Ir5In (P-62m)

Ir5In was modelled from Pt5In (P-62m) by replacing Pt by Ir.

Method
r2SCAN: meta-GGA DFT (our DFT code), gave the structure
PBEsol: plane-wave DFT (our DFT code), relaxed for itself

Computing times, on virtual CPUs of a shared AMD EPYC server
Method | k-points | One run
r2SCAN (our DFT code) | 9×9×9 | 55 s on 1 CPU
PBEsol (our DFT code) | 9×9×9 | 35 s on 1 CPU
OFR2 (VASP) | 9×9×9 | not given
revTPSS (VASP) | 9×9×9 | not given
HSE06 (our DFT code) | 7×7×7 | 57 s on 4 CPUs
One run is the wall time to compute the 6-atom cell from scratch, at fixed geometry with those k-points, plus any analysis of its bands, orbitals and charges, which differs between methods.

The plasma energy is the unscreened one, from the bands' slopes on the Fermi surface, which was sampled on a fine grid of its own, and not on the k-mesh. It is not the plasmon's energy, which is shifted by transitions between bands. Among metals that have been measured, Drude fits to optical data mostly come within 10% of such values for simple and noble metals. They are up to about 40% lower for transition metals and their compounds, and lower still for strongly correlated ones. The mean over directions is a root mean square. Spin-orbit coupling can matter with Ir: in tests on metals with 5d elements, it lowered the plasma energy by 5% typically and 17% at most. The resistivity is only the part that phonons cause in a perfect, ordered crystal, by the Boltzmann equation with harmonic phonons and no thermal expansion. In tests, half of 74 compounds measured 1.1 to 2 times r2SCAN's value, or 1.2 to 2.1 times PBEsol's, in part from their defects. A quarter measured more, carbides often several times as much, and a few about a third less than was computed. Spin-orbit coupling is left out, and can matter with Ir: in tests with Ta, W, Re, Ir and Pt, leaving it out put the resistivity 4 to 36% low. The mean over directions is the inverse of the mean conductivity, and is near a polycrystal's value.

Structure
The crystal is hexagonal (P-62m). Its primitive cell in JSON:
{"lattice_angstrom": [[4.8331, 0.0, 0.0], [-2.4165, 4.1856, 0.0], [0.0, 0.0, 4.5196]], "species": ["In", "Ir", "Ir", "Ir", "Ir", "Ir"], "fractional": [[0.0, 0.0, 0.0], [0.3333, 0.6667, 0.0], [0.6667, 0.3333, 0.0], [0.3698, 0.0, 0.5], [0.6302, 0.6302, 0.5], [0.0, 0.3698, 0.5]]}

Properties
Method | Formation energy (eV/atom) | Volume per atom (Å³) | Resistivity from phonons at 300 K (mean over directions), in μΩ cm | Drude plasma energy (mean over directions), in eV
r2SCAN | 0.091 | 15.24 | 31.7 | 3.91
PBEsol | 0.127 | 15.03 | 32.0 | 3.78

It has no band gap in r2SCAN, and the states at the Fermi level are mainly Ir d. It has none in HSE06 either.

Stability
At 0 K, r2SCAN finds no imaginary vibration in a supercell of 162 atoms. In r2SCAN it is unstable against its elements.